Relaxed structures: GaAlNAs

Biaxial strain was applied to GaAlNAs in the (0001) plane. Positive strain is tensile. Indices refer to the conventional cell of the ordered crystal (P3m1). The atoms and the rest of the lattice relaxed, so that the only stress is the imposed one.

GaAlNAs (P3m1), -1% biaxial strain in the (0001) plane, relaxed in PBEsol (VASP):
{"group": "P3m1", "cell": {"a": 3.485, "c": 6.022}, "sites": [["Al", "1c", "2/3", "1/3", 0.9531], ["As", "1c", "2/3", "1/3", 0.3656], ["Ga", "1a", 0, 0, 0.557], ["N", "1a", 0, 0, 0.8842]]}

GaAlNAs (P3m1), -2% biaxial strain in the (0001) plane, relaxed in PBEsol (VASP):
{"group": "P3m1", "cell": {"a": 3.45, "c": 6.062}, "sites": [["Al", "1c", "2/3", "1/3", 0.9539], ["As", "1c", "2/3", "1/3", 0.3638], ["Ga", "1a", 0, 0, 0.5585], ["N", "1a", 0, 0, 0.8837]]}

GaAlNAs (P3m1), -3% biaxial strain in the (0001) plane, relaxed in PBEsol (VASP):
{"group": "P3m1", "cell": {"a": 3.415, "c": 6.095}, "sites": [["Al", "1c", "2/3", "1/3", 0.955], ["As", "1c", "2/3", "1/3", 0.3621], ["Ga", "1a", 0, 0, 0.5596], ["N", "1a", 0, 0, 0.8833]]}

GaAlNAs (P3m1), -3% biaxial strain in the (0001) plane, other dimensions held, relaxed in PBEsol (VASP):
{"group": "P3m1", "cell": {"a": 3.415, "c": 5.985}, "sites": [["Al", "1c", "2/3", "1/3", 0.9536], ["As", "1c", "2/3", "1/3", 0.3619], ["Ga", "1a", 0, 0, 0.559], ["N", "1a", 0, 0, 0.8854]]}
